Tetragonal Sc2Pd2Pb from first principles

Sc2Pd2Pb was modelled from Lu2Pd2Pb (P4/mbm) by replacing Lu by Sc.

The geometry is from PBEsol (VASP, 500 eV cutoff) under symmetry constraints. Values from the machine-learned potential PET-OMat-S follow a separate relaxation.

Computing times, on virtual CPUs of a shared Intel Xeon server
Method | k-points | One run
PBEsol (VASP) | 4×4×9 | 52 s on 8 CPUs
r2SCAN (VASP) | 4×4×9 | 5.7 min on 2 CPUs
PET-OMat-S | n/a | under 1 s on 1 CPU
One run is the wall time to compute the 10-atom cell from scratch, at fixed geometry with those k-points, plus any analysis of its bands, orbitals and charges, which differs between methods.

The density of states is a broadened average over interpolated bands, and can be 20% or more from the value at the Fermi level itself.

The crystal is tetragonal, P4/mbm (No. 127), with a = 7.605 Å, c = 3.292 Å. Its sites are Pd 4g (0.127, 0.373, 0); Sc 4h (0.333, 0.167, 1/2); Pb 2a (0, 0, 0).

At 0 K, local-orbital PBEsol in the program CP2K finds no imaginary vibration at the zone centre.

Property | PBEsol | PET-OMat-S
Formation energy (eV/atom) | −0.781 | −0.765
Volume per atom (Å³) | 19.04 | 19.94
Bulk modulus (GPa) | n/a | 93
Density of states at E_F (states/eV per atom) | 0.57 | n/a
Shear modulus (GPa) | n/a | 37
Debye temperature from elasticity (K) | n/a | 256
Highest phonon at Γ (cm⁻¹) | n/a | 224

It has no band gap in PBEsol.